Relaxed structures: Nb3In

In Nb3In, one Nb atom in 24 was replaced by Zn, Ga or Re. All runs used one cell of 32 atoms, in which the atoms and the lattice relaxed.

Zn substituting for Nb in Nb3In (Pm-3n), 1 in 24, relaxed in r2SCAN:
{"group": "I-4m2", "cell": {"a": 10.584, "c": 10.634}, "sites": [["In", "8i", 0, 0.2479, 0.3701], ["In", "8i", 0, 0.2548, 0.875], ["Nb", "2a", 0, 0, 0], ["Nb", "2b", 0, 0, 0.5], ["Nb", "2c", 0, 0.5, 0.25], ["Nb", "4e", 0, 0, 0.2399], ["Nb", "4f", 0, 0.5, 0.0112], ["Nb", "16j", 0.1214, 0.2473, 0.6196], ["Nb", "16j", 0.1293, 0.2496, 0.1228], ["Zn", "2d", 0, 0.5, 0.75]]}

Zn substituting for Nb in Nb3In (Pm-3n), 1 in 24, relaxed in PBEsol:
{"group": "I-4m2", "cell": {"a": 10.493, "c": 10.549}, "sites": [["In", "8i", 0, 0.2483, 0.371], ["In", "8i", 0, 0.2542, 0.8749], ["Nb", "2a", 0, 0, 0], ["Nb", "2b", 0, 0, 0.5], ["Nb", "2c", 0, 0.5, 0.25], ["Nb", "4e", 0, 0, 0.2416], ["Nb", "4f", 0, 0.5, 0.0101], ["Nb", "16j", 0.122, 0.2476, 0.6202], ["Nb", "16j", 0.1281, 0.2496, 0.1233], ["Zn", "2d", 0, 0.5, 0.75]]}

Ga substituting for Nb in Nb3In (Pm-3n), 1 in 24, relaxed in r2SCAN:
{"group": "I-4m2", "cell": {"a": 10.601, "c": 10.616}, "sites": [["Ga", "2d", 0, 0.5, 0.75], ["In", "8i", 0, 0.2486, 0.3712], ["In", "8i", 0, 0.2512, 0.8761], ["Nb", "2a", 0, 0, 0], ["Nb", "2b", 0, 0, 0.5], ["Nb", "2c", 0, 0.5, 0.25], ["Nb", "4e", 0, 0, 0.2427], ["Nb", "4f", 0, 0.5, 0.0086], ["Nb", "16j", 0.1228, 0.2479, 0.6204], ["Nb", "16j", 0.1284, 0.2501, 0.123]]}

Ga substituting for Nb in Nb3In (Pm-3n), 1 in 24, relaxed in PBEsol:
{"group": "I-4m2", "cell": {"a": 10.506, "c": 10.536}, "sites": [["Ga", "2d", 0, 0.5, 0.75], ["In", "8i", 0, 0.2489, 0.3717], ["In", "8i", 0, 0.2511, 0.8759], ["Nb", "2a", 0, 0, 0], ["Nb", "2b", 0, 0, 0.5], ["Nb", "2c", 0, 0.5, 0.25], ["Nb", "4e", 0, 0, 0.2437], ["Nb", "4f", 0, 0.5, 0.0079], ["Nb", "16j", 0.1231, 0.2478, 0.6207], ["Nb", "16j", 0.1275, 0.2501, 0.1234]]}

Re substituting for Nb in Nb3In (Pm-3n), 1 in 24, relaxed in r2SCAN:
{"group": "I-4m2", "cell": {"a": 10.554, "c": 10.644}, "sites": [["In", "8i", 0, 0.2501, 0.8741], ["In", "8i", 0, 0.251, 0.3765], ["Nb", "2a", 0, 0, 0], ["Nb", "2b", 0, 0, 0.5], ["Nb", "2c", 0, 0.5, 0.25], ["Nb", "4e", 0, 0, 0.2533], ["Nb", "4f", 0, 0.5, 0.5078], ["Nb", "16j", 0.123, 0.251, 0.125], ["Nb", "16j", 0.1243, 0.2522, 0.6269], ["Re", "2d", 0, 0.5, 0.75]]}

Re substituting for Nb in Nb3In (Pm-3n), 1 in 24, relaxed in PBEsol:
{"group": "I-4m2", "cell": {"a": 10.472, "c": 10.536}, "sites": [["In", "8i", 0, 0.2503, 0.3759], ["In", "8i", 0, 0.2506, 0.8748], ["Nb", "2a", 0, 0, 0], ["Nb", "2b", 0, 0, 0.5], ["Nb", "2c", 0, 0.5, 0.25], ["Nb", "4e", 0, 0, 0.251], ["Nb", "4f", 0, 0.5, 0.5055], ["Nb", "16j", 0.1238, 0.2521, 0.6268], ["Nb", "16j", 0.1242, 0.251, 0.1251], ["Re", "2d", 0, 0.5, 0.75]]}
